Relaxed structures: CaPdSeO6

In CaPdSeO6, a fraction x of the Se atoms was replaced by Te. Every composition used one cell of 18 atoms with 2 of these sites, and the atoms and the lattice relaxed.

CaPdSeO6 (P312), relaxed in PBEsol:
{"group": "P312", "cell": {"a": 4.996, "c": 5.006}, "sites": [["Ca", "1a", 0, 0, 0], ["O", "6l", 0.3801, 0.0247, 0.7075], ["Pd", "1d", "1/3", "2/3", 0.5], ["Se", "1f", "2/3", "1/3", 0.5]]}

CaPdSeO6 (P312), relaxed in r2SCAN:
{"group": "P312", "cell": {"a": 4.998, "c": 5.025}, "sites": [["Ca", "1a", 0, 0, 0], ["O", "6l", 0.3812, 0.0272, 0.7058], ["Pd", "1d", "1/3", "2/3", 0.5], ["Se", "1f", "2/3", "1/3", 0.5]]}

CaPdSeO6 (P312), relaxed in r2SCAN+D3(BJ)-ATM:
{"group": "P312", "cell": {"a": 4.991, "c": 4.998}, "sites": [["Ca", "1a", 0, 0, 0], ["O", "6l", 0.3812, 0.0271, 0.7068], ["Pd", "1d", "1/3", "2/3", 0.5], ["Se", "1f", "2/3", "1/3", 0.5]]}

CaPdSeO6 (P312), relaxed in HISS:
{"group": "P312", "cell": {"a": 4.933, "c": 5.032}, "sites": [["Ca", "1a", 0, 0, 0], ["O", "6l", 0.3818, 0.0274, 0.7001], ["Pd", "1d", "1/3", "2/3", 0.5], ["Se", "1f", "2/3", "1/3", 0.5]]}

Ca2Pd2TeSeO12 (C2), relaxed in PBEsol:
{"group": "C2", "cell": {"a": 11.254, "b": 8.803, "c": 5.072, "beta": 116.77}, "sites": [["Ca", "4c", 0.2499, 0.75, 0.7494], ["O", "4c", 0.1028, 0.0576, 0.2698], ["O", "4c", 0.1035, 0.926, 0.8083], ["O", "4c", 0.1035, 0.7651, 0.2338], ["O", "4c", 0.108, 0.2501, 0.7445], ["O", "4c", 0.1081, 0.433, 0.2924], ["O", "4c", 0.1084, 0.5683, 0.7837], ["Pd", "2a", 0, 0.5904, 0], ["Pd", "2b", 0, 0.0763, 0.5], ["Se", "2a", 0, 0.9176, 0], ["Te", "2b", 0, 0.4154, 0.5]]}

Ca2Pd2TeSeO12 (C2), relaxed in r2SCAN:
{"group": "C2", "cell": {"a": 11.287, "b": 8.806, "c": 5.074, "beta": 116.69}, "sites": [["Ca", "4c", 0.25, 0.25, 0.2505], ["O", "4c", 0.1019, 0.057, 0.2669], ["O", "4c", 0.1026, 0.7663, 0.2333], ["O", "4c", 0.1027, 0.9254, 0.8094], ["O", "4c", 0.1072, 0.4324, 0.2937], ["O", "4c", 0.1073, 0.2516, 0.7431], ["O", "4c", 0.1076, 0.5674, 0.781], ["Pd", "2a", 0, 0.5904, 0], ["Pd", "2b", 0, 0.0763, 0.5], ["Se", "2a", 0, 0.9176, 0], ["Te", "2b", 0, 0.4155, 0.5]]}

Ca2Pd2TeSeO12 (C2), relaxed in r2SCAN+D3(BJ)-ATM:
{"group": "C2", "cell": {"a": 11.232, "b": 8.793, "c": 5.067, "beta": 116.8}, "sites": [["Ca", "4c", 0.25, 0.25, 0.2509], ["O", "4c", 0.1024, 0.0571, 0.2675], ["O", "4c", 0.1031, 0.7663, 0.2339], ["O", "4c", 0.1033, 0.9254, 0.8099], ["O", "4c", 0.1077, 0.4324, 0.2942], ["O", "4c", 0.1078, 0.2515, 0.7436], ["O", "4c", 0.1082, 0.5673, 0.7817], ["Pd", "2a", 0, 0.5905, 0], ["Pd", "2b", 0, 0.0763, 0.5], ["Se", "2a", 0, 0.9176, 0], ["Te", "2b", 0, 0.4155, 0.5]]}

Ca2Pd2TeSeO12 (C2), relaxed in HISS:
{"group": "C2", "cell": {"a": 11.273, "b": 8.702, "c": 5.014, "beta": 116.39}, "sites": [["Ca", "4c", 0.25, 0.7501, 0.75], ["O", "4c", 0.0989, 0.0565, 0.264], ["O", "4c", 0.0997, 0.7666, 0.2299], ["O", "4c", 0.0998, 0.9255, 0.8071], ["O", "4c", 0.1044, 0.2511, 0.7395], ["O", "4c", 0.1044, 0.433, 0.2907], ["O", "4c", 0.1049, 0.5674, 0.7792], ["Pd", "2a", 0, 0.5907, 0], ["Pd", "2b", 0, 0.076, 0.5], ["Se", "2a", 0, 0.9175, 0], ["Te", "2b", 0, 0.4155, 0.5]]}

CaPdTeO6 (P312), relaxed in HSE06:
{"group": "P312", "cell": {"a": 5.137, "c": 5.076}, "sites": [["Ca", "1a", 0, 0, 0], ["O", "6l", 0.3697, 0.0081, 0.71], ["Pd", "1d", "1/3", "2/3", 0.5], ["Te", "1f", "2/3", "1/3", 0.5]]}

CaPdTeO6 (P312), relaxed in PBEsol:
{"group": "P312", "cell": {"a": 5.16, "c": 5.03}, "sites": [["Ca", "1c", "1/3", "2/3", 0], ["O", "6l", 0.3271, 0.0282, 0.7152], ["Pd", "1f", "2/3", "1/3", 0.5], ["Te", "1b", 0, 0, 0.5]]}

CaPdTeO6 (P312), relaxed in r2SCAN:
{"group": "P312", "cell": {"a": 5.161, "c": 5.048}, "sites": [["Ca", "1a", 0, 0, 0], ["O", "6l", 0.3695, 0.0092, 0.7135], ["Pd", "1d", "1/3", "2/3", 0.5], ["Te", "1f", "2/3", "1/3", 0.5]]}

CaPdTeO6 (P312), relaxed in r2SCAN+D3(BJ)-ATM:
{"group": "P312", "cell": {"a": 5.154, "c": 5.017}, "sites": [["Ca", "1c", "1/3", "2/3", 0], ["O", "6l", 0.3242, 0.0271, 0.7147], ["Pd", "1f", "2/3", "1/3", 0.5], ["Te", "1b", 0, 0, 0.5]]}

CaPdTeO6 (P312), relaxed in HISS:
{"group": "P312", "cell": {"a": 5.106, "c": 5.053}, "sites": [["Ca", "1a", 0, 0, 0], ["O", "6l", 0.3701, 0.0084, 0.708], ["Pd", "1d", "1/3", "2/3", 0.5], ["Te", "1f", "2/3", "1/3", 0.5]]}
